Hexagonal Y3Rh2ZnIn3 from first principles

Y3Rh2ZnIn3 was modelled from Y3Rh2PdIn3 (P-62m) by replacing Pd by Zn.

How was it computed?
Structure relaxed by r2SCAN in the program VASP. Relaxed separately: PBEsol (VASP) and the machine-learned potential PET-OMAD-S.

Computing times, on virtual CPUs of a shared Intel Xeon server
Method | k-points | One run
r2SCAN (VASP) | 5×5×8 | not given
r2SCAN (GPAW) | 5×5×8 | 12 min on 8 CPUs
PBEsol (VASP) | 5×5×8 | not given
v2-sregTM (VASP) | 5×5×8 | not given
PET-OMAD-S | n/a | under 1 s on 1 CPU
PBEsol+DMFT (w2dynamics) | 10×6×6 | not given
One run is the wall time to compute the 9-atom cell from scratch, at fixed geometry with those k-points, plus any analysis of its bands, orbitals and charges, which differs between methods. DMFT's k-points and times are for primitive cells, which can have fewer atoms, and one run covers its bands and all the iterations of its loop.

The density of states is a broadened average over interpolated bands, and can be 20% or more from the value at the Fermi level itself.

Where are the atoms?
The crystal is hexagonal (P-62m). Its primitive cell in fractional coordinates:
a, b, c = 7.707, 7.707, 3.742 Å; α, β, γ = 90°, 90°, 120°
Y 0.4083 0 0
Y 0.5917 0.5917 0
Y 0 0.4083 0
Rh 0.3333 0.6667 0.5
Rh 0.6667 0.3333 0.5
Zn 0 0 0
In 0.7335 0 0.5
In 0.2665 0.2665 0.5
In 0 0.7335 0.5

What does the calculation predict?
Formation energy (eV/atom): r2SCAN gives −0.744, PBEsol gives −0.667, PET-OMAD-S gives −0.691
Volume per atom (Å³): r2SCAN gives 21.39, PBEsol gives 20.75, PET-OMAD-S gives 20.77
Bulk modulus (GPa): PET-OMAD-S gives 90
Density of states at E_F (states/eV per atom): r2SCAN gives 0.58, PBEsol gives 0.63

It has no band gap in r2SCAN. Dynamical mean-field theory (PBEsol+DMFT in w2dynamics; U = 4.5 eV and J = 0.67 eV on Rh d) describes the paramagnet at 600 K. Such results depend on U and J. The paramagnet is a Fermi liquid. It has a mass enhancement of 1.0 and no large unscreened d moment.

What is known of its stability?
At 0 K, PET-OMAD-S finds no imaginary vibration in a supercell of 18 atoms.